Relaxed structures: Zr4AuP

Films of Zr4AuP with (101) faces were cut to different thicknesses. Each has the bulk's composition, and bare surfaces. Indices refer to the conventional cell of the ordered crystal (P4/mcc). The in-plane lattice was held at the bulk's, and all atoms relaxed.

The (101) surface of Zr4AuP (P4/mcc), 4.1 Å film, relaxed in PBEsol (Quantum ESPRESSO):
12
Lattice="6.5531 0 0 0 8.458 0 0 0 15.9395" pbc="T T F"
P 3.342 1.817 6.713
Zr 2.534 7.602 6.725
Zr 5.42 3.354 6.79
Au 6.543 6.046 6.802
Zr 2.285 4.175 7.368
Zr 5.341 0.159 7.635
Zr 1.212 1.542 8.305
Zr 4.268 5.984 8.571
Au 0.01 4.113 9.137
Zr 1.133 6.805 9.15
Zr 4.019 2.557 9.214
P 3.211 8.342 9.226

The (101) surface of Zr4AuP (P4/mcc), 6.2 Å film, relaxed in PBEsol (Quantum ESPRESSO):
18
Lattice="6.5531 0 0 0 8.458 0 0 0 18.0118" pbc="T T F"
Zr 5.37 3.437 6.701
Au 0.07 6.044 6.745
Zr 2.383 7.716 6.731
P 3.317 1.869 6.879
Zr 2.276 4.24 7.329
Zr 5.414 0.114 7.45
Zr 1.116 1.576 8.639
Zr 4.223 5.944 8.608
P 3.281 0.006 9.006
Au 6.549 4.235 9.006
Zr 4.223 2.526 9.404
Zr 1.116 6.894 9.373
Zr 5.414 8.356 10.562
Zr 2.276 4.23 10.682
P 3.317 6.601 11.133
Zr 2.383 0.754 11.281
Au 0.07 2.426 11.267
Zr 5.37 5.033 11.311

The (101) surface of Zr4AuP (P4/mcc), 8.3 Å film, relaxed in PBEsol (Quantum ESPRESSO):
24
Lattice="6.5531 0 0 0 8.458 0 0 0 20.0841" pbc="T T F"
Zr 5.375 3.46 6.677
Au 0.059 6.092 6.74
P 3.305 1.917 6.843
Zr 2.416 7.75 6.774
Zr 2.271 4.28 7.361
Zr 5.386 0.152 7.488
Zr 1.123 1.595 8.534
Zr 4.257 6 8.603
Au 6.52 4.242 8.975
P 3.28 0.049 9.104
Zr 4.224 2.548 9.384
Zr 1.085 6.883 9.353
Zr 2.329 4.233 10.7
Zr 5.468 8.356 10.731
P 3.273 6.732 10.98
Au 0.033 2.539 11.109
Zr 2.296 0.781 11.482
Zr 5.43 5.185 11.55
Zr 1.167 6.629 12.597
Zr 4.282 2.501 12.723
P 3.248 4.864 13.241
Au 6.494 0.689 13.344
Zr 4.137 7.489 13.31
Zr 1.178 3.321 13.407
